Relaxed structures: W2TiVO8

One point defect at a time was put into W2TiVO8: Ti-on-W antisite; V-on-W antisite. The perfect cell has 36 atoms. Its lattice was held, and the atoms relaxed.

A neutral Ti-on-W antisite in W2TiVO8 (Immm), 36-atom cell, spin-polarized, not the ground state, relaxed in PBE:
36
Lattice="0 -6.6465 0 0 0 6.8592 -8.6419 3.3232 -3.4296" pbc="T T T"
O -5.832 -3.323 -2.048
O -8.627 0 -1.498
O -5.768 0 -1.33
O -4.294 -4.688 0
O -1.477 -4.698 0
V -5.749 -3.323 0
Ti -2.874 -3.323 0
O -7.247 -1.957 0
O -4.294 -1.958 0
O -1.477 -1.949 0
W -7.306 0 0
W -4.203 0 0
W -1.589 0 0
O -7.247 1.957 0
O -5.768 0 1.33
O -0.016 0 1.337
O -8.627 0 1.498
O -2.89 0 1.505
O -5.832 -3.323 2.048
O -2.845 -3.323 2.067
O -1.416 -5.272 3.43
W -7.13 -3.323 3.43
Ti -4.195 -3.323 3.43
W -1.3 -3.323 3.43
O -7.212 -1.364 3.43
O -1.416 -1.375 3.43
O -4.366 -1.342 3.43
V -8.639 0 3.43
Ti -5.697 0 3.43
V -2.89 0 3.43
Ti -0.001 0 3.43
O -4.366 1.342 3.43
O -7.212 1.364 3.43
O -2.845 -3.323 4.793
O -2.89 0 5.354
O -0.016 0 5.523

A neutral V-on-W antisite in W2TiVO8 (Immm), 36-atom cell, spin-polarized, not the ground state, relaxed in PBE:
36
Lattice="0 -6.6465 0 0 0 6.8592 -8.6419 3.3232 -3.4296" pbc="T T T"
O -8.639 -3.323 -2.105
O -5.811 -3.323 -2.017
O -5.768 0 -1.329
O -4.291 -4.693 0
O -1.472 -4.701 0
V -5.762 -3.323 0
Ti -2.879 -3.323 0
O -4.291 -1.954 0
O -7.236 -1.949 0
O -1.472 -1.945 0
W -7.333 0 0
W -4.216 0 0
W -1.577 0 0
O -7.236 1.949 0
O -5.768 0 1.329
O -2.88 0 1.501
O -0.008 -3.323 1.931
O -5.811 -3.323 2.017
O -8.639 -3.323 2.105
O -2.838 -3.323 2.078
O -1.392 -5.288 3.43
W -7.09 -3.323 3.43
V -4.299 -3.323 3.43
W -1.354 -3.323 3.43
O -7.209 -1.37 3.43
O -1.392 -1.359 3.43
O -4.35 -1.345 3.43
V -8.629 0 3.43
Ti -5.681 0 3.43
V -2.935 0 3.43
Ti -0.01 0 3.43
O -4.35 1.345 3.43
O -7.209 1.37 3.43
O -2.838 -3.323 4.781
O -0.008 -3.323 4.928
O -2.88 0 5.358
